Relaxed structures: La2CoMnO6

Films of La2CoMnO6 with (010) faces were cut to different thicknesses. Each has the bulk's composition, and bare surfaces. The in-plane lattice was held at the bulk's, and all atoms relaxed.

La2CoMnO6 (P21/c), spin-polarized, relaxed in HSE06:
{"group": "P2_1/c", "cell": {"a": 5.49, "b": 5.519, "c": 9.483, "beta": 125.11}, "sites": [["Co", "2a", 0, 0, 0], ["La", "4e", 0.2573, 0.5354, 0.2502], ["Mn", "2d", 0.5, 0, 0.5], ["O", "4e", 0.1892, 0.5133, 0.761], ["O", "4e", 0.2676, 0.2083, 0.5378], ["O", "4e", 0.3335, 0.7283, 0.5394]]}

La2CoMnO6 (P21/c), spin-polarized, relaxed in PBEsol:
{"group": "P2_1/c", "cell": {"a": 5.458, "b": 5.414, "c": 9.403, "beta": 125.38}, "sites": [["Co", "2a", 0, 0, 0], ["La", "4e", 0.254, 0.0223, 0.7498], ["Mn", "2d", 0.5, 0, 0.5], ["O", "4e", 0.1937, 0.0055, 0.2559], ["O", "4e", 0.2665, 0.7219, 0.0333], ["O", "4e", 0.3124, 0.2315, 0.0331]]}

La2CoMnO6 (P21/c), spin-polarized, relaxed in r2SCAN:
{"group": "P2_1/c", "cell": {"a": 5.504, "b": 5.493, "c": 9.488, "beta": 125.23}, "sites": [["Co", "2a", 0, 0, 0], ["La", "4e", 0.2555, 0.0271, 0.7502], ["Mn", "2d", 0.5, 0, 0.5], ["O", "4e", 0.1911, 0.0078, 0.2582], ["O", "4e", 0.2687, 0.717, 0.0355], ["O", "4e", 0.3215, 0.2316, 0.0361]]}

The (010) surface of La2CoMnO6 (P21/c), 5.4 Å film, spin-polarized, relaxed in HSE06:
20
Lattice="5.4896 -0.0076 0 -0.0242 7.7559 0 0 0 18.2127" pbc="T T F"
O 1.12 3.959 6.815
O 1.065 7.661 6.8
La 0.181 1.936 7.704
Mn 2.641 7.727 7.727
O 2.567 1.942 7.817
Co 2.639 3.886 7.774
La 0.132 5.807 7.886
O 2.909 5.821 7.884
O 4.269 3.737 8.634
O 4.305 0.152 8.654
O 1.548 4.033 9.558
O 1.512 7.619 9.579
O 0.176 1.947 10.329
La 2.889 1.925 10.327
Co 5.396 0.004 10.438
O 5.299 5.816 10.396
Mn 5.398 3.845 10.486
La 2.913 5.81 10.509
O 3.877 0.078 11.398
O 3.822 3.779 11.412

The (010) surface of La2CoMnO6 (P21/c), 5.4 Å film, spin-polarized, relaxed in PBEsol:
20
Lattice="5.4573 0 0 -0.0135 7.6668 0 0 0 18.2127" pbc="T T F"
O 1.106 3.904 6.812
O 1.066 7.59 6.797
La 0.182 1.918 7.745
Mn 2.62 7.642 7.745
O 2.596 1.911 7.825
Co 2.624 3.851 7.785
La 0.126 5.747 7.892
O 2.917 5.757 7.867
O 4.27 0.133 8.712
O 4.247 3.714 8.721
O 1.535 3.966 9.501
O 1.512 7.548 9.492
O 0.196 1.923 10.346
La 2.861 1.913 10.321
Co 5.36 0.017 10.428
O 5.318 5.745 10.388
Mn 5.356 3.809 10.468
La 2.904 5.751 10.468
O 3.841 0.071 11.401
O 3.801 3.757 11.416

The (010) surface of La2CoMnO6 (P21/c), 5.4 Å film, spin-polarized, relaxed in r2SCAN:
20
Lattice="5.5027 -0.0057 0 -0.0215 7.7511 0 0 0 18.2127" pbc="T T F"
O 1.121 3.956 6.809
O 1.077 7.657 6.781
La 0.167 1.936 7.687
Mn 2.64 7.721 7.734
O 2.583 1.945 7.807
Co 2.653 3.89 7.765
La 0.118 5.81 7.885
O 2.938 5.81 7.871
O 4.308 0.154 8.658
O 4.288 3.73 8.698
O 1.526 7.609 9.514
O 1.546 4.032 9.555
O 0.197 1.937 10.341
La 2.88 1.932 10.328
Co 5.415 0.012 10.448
O 5.323 5.817 10.405
Mn 5.402 3.842 10.479
La 2.908 5.809 10.526
O 3.883 0.078 11.404
O 3.839 3.778 11.432

The (010) surface of La2CoMnO6 (P21/c), 8.1 Å film, spin-polarized, relaxed in HSE06:
30
Lattice="5.4896 -0.0076 0 -0.0242 7.7559 0 0 0 20.9198" pbc="T T F"
O 0.799 3.957 6.706
O 1.084 7.647 6.809
La 0.112 1.993 7.601
Co 2.548 3.978 7.626
O 3.046 5.924 7.602
O 2.509 1.871 7.789
La -0.006 5.787 7.845
Mn 2.573 7.7 7.814
O 4.266 0.213 8.743
O 4.305 3.676 8.925
O 1.648 7.493 9.334
O 1.477 4.171 9.372
La 2.795 2.002 10.231
O 0.34 2.013 10.395
Co 0 0 10.46
Mn -0.012 3.878 10.46
O 5.126 5.735 10.524
La 2.67 5.746 10.689
O 3.989 3.577 11.548
O 3.818 0.256 11.586
O 1.16 4.072 11.995
O 1.2 7.535 12.177
Mn 2.892 0.049 13.106
La 5.472 1.961 13.074
O 2.956 5.878 13.131
O 2.42 1.824 13.318
Co 2.918 3.771 13.294
La 5.354 5.756 13.319
O 4.382 0.102 14.111
O 4.666 3.791 14.214

The (010) surface of La2CoMnO6 (P21/c), 8.1 Å film, spin-polarized, relaxed in PBEsol:
30
Lattice="5.4573 0 0 -0.0135 7.6668 0 0 0 20.9198" pbc="T T F"
O 1.167 3.937 6.82
O 1.156 7.575 6.805
La 0.23 1.938 7.694
O 2.623 1.914 7.824
Co 2.698 3.877 7.805
O 3.076 5.762 7.81
Mn 2.683 7.619 7.789
La 0.116 5.757 7.913
O 4.353 0.206 8.833
O 4.345 3.65 8.849
O 1.534 4.028 9.419
O 1.561 7.476 9.41
La 2.774 1.906 10.296
O 0.286 1.924 10.43
Co 0 0 10.46
Mn -0.007 3.833 10.46
O 5.158 5.743 10.489
La 2.67 5.761 10.624
O 3.883 0.191 11.51
O 3.91 3.639 11.501
O 1.098 4.017 12.071
O 1.091 7.461 12.087
La 5.328 1.91 13.007
Mn 2.761 0.048 13.131
O 2.368 1.905 13.109
Co 2.746 3.79 13.115
O 2.821 5.752 13.096
La 5.214 5.729 13.225
O 4.287 0.092 14.115
O 4.276 3.729 14.099

The (010) surface of La2CoMnO6 (P21/c), 8.1 Å film, spin-polarized, relaxed in r2SCAN:
30
Lattice="5.5027 -0.0057 0 -0.0215 7.7511 0 0 0 20.9198" pbc="T T F"
O 0.892 3.946 6.715
O 1.081 7.651 6.806
La 0.103 1.989 7.613
Co 2.582 3.952 7.644
O 3.023 5.886 7.647
O 2.544 1.885 7.786
La 0.005 5.783 7.848
Mn 2.584 7.7 7.816
O 4.279 0.189 8.763
O 4.314 3.697 8.907
O 1.492 4.133 9.375
O 1.623 7.521 9.353
La 2.788 2 10.26
O 0.3 1.987 10.398
Co 0 0 10.46
Mn -0.011 3.876 10.46
O 5.181 5.758 10.522
La 2.694 5.746 10.66
O 3.989 3.613 11.545
O 3.858 0.225 11.567
O 1.167 4.049 12.013
O 1.202 7.557 12.157
Mn 2.897 0.045 13.104
La 5.476 1.963 13.071
O 2.938 5.861 13.133
O 2.458 1.86 13.273
Co 2.899 3.793 13.276
La 5.378 5.757 13.307
O 4.4 0.095 14.114
O 4.59 3.8 14.205

The (010) surface of La2CoMnO6 (P21/c), 10.8 Å film, spin-polarized, relaxed in HSE06:
40
Lattice="5.4896 -0.0076 0 -0.0242 7.7559 0 0 0 23.627" pbc="T T F"
O 0.843 3.949 6.689
O 1.115 7.632 6.774
La 0.147 1.982 7.555
Co 2.585 3.961 7.632
O 3.079 5.913 7.603
O 2.526 1.859 7.765
La 0.03 5.776 7.816
Mn 2.6 7.695 7.785
O 4.29 0.231 8.716
O 4.335 3.624 8.903
O 1.675 7.494 9.305
O 1.513 4.161 9.375
La 2.85 1.96 10.226
O 0.371 2.017 10.433
Mn 0 3.894 10.433
O 5.125 5.731 10.381
Co 5.46 7.734 10.403
La 2.739 5.768 10.674
O 3.99 3.602 11.572
O 3.87 0.263 11.655
O 1.113 4.144 11.972
O 1.233 7.483 12.054
La 0.007 1.893 12.953
Mn 2.757 0.012 13.194
O 2.392 1.857 13.246
Co 2.727 3.86 13.224
O 3.104 5.891 13.194
La 0.093 5.842 13.401
O 4.269 0.279 14.251
O 4.432 3.613 14.322
O 1.578 7.506 14.724
O 1.533 4.113 14.911
La 2.787 1.894 15.811
Mn 5.357 3.813 15.842
O 5.259 5.733 15.862
Co 5.342 0.08 15.995
O 0.346 2.039 16.024
La 2.88 5.856 16.071
O 3.6 0.067 16.938
O 3.872 3.751 16.853

The (010) surface of La2CoMnO6 (P21/c), 10.8 Å film, spin-polarized, relaxed in PBEsol:
40
Lattice="5.4573 0 0 -0.0135 7.6668 0 0 0 23.627" pbc="T T F"
O 1.098 3.924 6.842
O 1.105 7.581 6.83
La 0.189 1.943 7.753
O 2.595 1.909 7.846
Co 2.643 3.868 7.827
O 3.02 5.761 7.844
Mn 2.627 7.62 7.819
La 0.082 5.744 7.918
O 4.279 0.203 8.895
O 4.268 3.649 8.921
O 1.484 4.017 9.416
O 1.52 7.477 9.413
La 2.787 1.911 10.321
O 0.262 1.923 10.46
Mn 5.429 3.849 10.497
O 5.156 5.739 10.461
Co 5.424 7.656 10.478
La 2.73 5.741 10.603
O 3.854 0.191 11.621
O 3.872 3.63 11.618
O 1.118 4.025 12.006
O 1.137 7.463 12.009
La 0.008 1.908 13.024
Mn 2.708 0.016 13.13
Co 2.702 3.822 13.149
O 2.434 1.906 13.166
O 2.984 5.757 13.167
La 0.051 5.744 13.306
O 4.22 0.183 14.211
O 4.256 3.643 14.214
O 1.543 4.037 14.732
O 1.532 7.482 14.706
La 2.818 1.91 15.709
Co 5.379 0.034 15.8
O 0.298 1.927 15.783
Mn 5.362 3.786 15.808
O 5.317 5.742 15.781
La 2.911 5.777 15.874
O 3.833 0.091 16.785
O 3.84 3.747 16.797

The (010) surface of La2CoMnO6 (P21/c), 10.8 Å film, spin-polarized, relaxed in r2SCAN:
40
Lattice="5.5027 -0.0057 0 -0.0215 7.7511 0 0 0 23.627" pbc="T T F"
O 0.924 3.938 6.71
O 1.106 7.642 6.776
La 0.138 1.982 7.595
Co 2.615 3.938 7.653
O 3.05 5.877 7.658
O 2.561 1.878 7.769
La 0.039 5.775 7.823
Mn 2.609 7.7 7.789
O 4.292 0.204 8.752
O 4.326 3.659 8.906
O 1.639 7.526 9.32
O 1.515 4.127 9.379
La 2.84 1.963 10.263
O 0.327 1.994 10.425
Mn 0.001 3.89 10.446
O 5.178 5.754 10.413
Co -0.022 7.741 10.413
La 2.758 5.771 10.632
O 3.899 0.228 11.642
O 3.992 3.629 11.595
O 1.136 4.107 11.985
O 1.23 7.507 12.032
La 0.017 1.898 12.995
Mn 2.763 0.011 13.18
O 2.437 1.881 13.214
Co 2.74 3.862 13.214
O 3.068 5.867 13.202
La 0.078 5.842 13.364
O 4.277 0.249 14.248
O 4.401 3.647 14.306
O 1.564 7.538 14.721
O 1.53 4.083 14.875
La 2.801 1.896 15.804
Mn 5.371 3.822 15.837
O 5.302 5.751 15.858
Co 5.377 0.06 15.974
O 0.309 2.004 15.969
La 2.879 5.854 16.031
O 3.686 0.06 16.917
O 3.868 3.764 16.851
